Relaxed structures: CuInO2

Films of CuInO2 with (11-20) faces were cut to different thicknesses. Each has the bulk's composition, and bare surfaces. The in-plane lattice was held at the bulk's, and all atoms relaxed.

The (11-20) surface of CuInO2 (P3m1), 3.5 Å film, relaxed in PBE:
8
Lattice="5.4965 0 0 0 6.0215 0 0 0 14.7383" pbc="T T F"
O 3.222 4.901 6.262
O 0.925 3.075 6.918
In 5.221 4.72 6.88
Cu 2.94 3.361 7.33
Cu 2.94 0.35 7.408
O 0.925 0.065 7.821
In 5.221 1.71 7.858
O 3.222 1.89 8.476

The (11-20) surface of CuInO2 (P3m1), 5.2 Å film, relaxed in PBE:
12
Lattice="5.4965 0 0 0 6.0215 0 0 0 16.4765" pbc="T T F"
In 5.435 4.999 6.387
O 0.768 3.076 6.594
O 3.353 4.937 6.602
Cu 2.706 3.194 6.966
O 3.395 1.835 8.238
In 0.014 2.006 8.238
Cu 2.8 5.908 8.238
O 0.697 6.009 8.238
Cu 2.706 3.194 9.511
O 0.768 3.076 9.883
O 3.353 4.937 9.874
In 5.435 4.999 10.09

The (11-20) surface of CuInO2 (P3m1), 7.0 Å film, relaxed in PBE:
16
Lattice="5.4965 0 0 0 6.0215 0 0 0 18.2147" pbc="T T F"
In 5.44 4.965 6.303
O 3.34 5.004 6.608
O 0.876 3.121 6.742
Cu 2.825 3.316 7.189
In 5.446 1.97 8.183
Cu 2.759 5.934 8.22
O 0.608 5.97 8.209
O 3.323 1.836 8.309
O 3.323 4.847 9.906
Cu 2.759 2.923 9.995
O 0.608 2.96 10.006
In 5.446 4.981 10.032
Cu 2.825 0.305 11.025
O 0.876 0.11 11.473
O 3.34 1.993 11.607
In 5.44 1.954 11.912
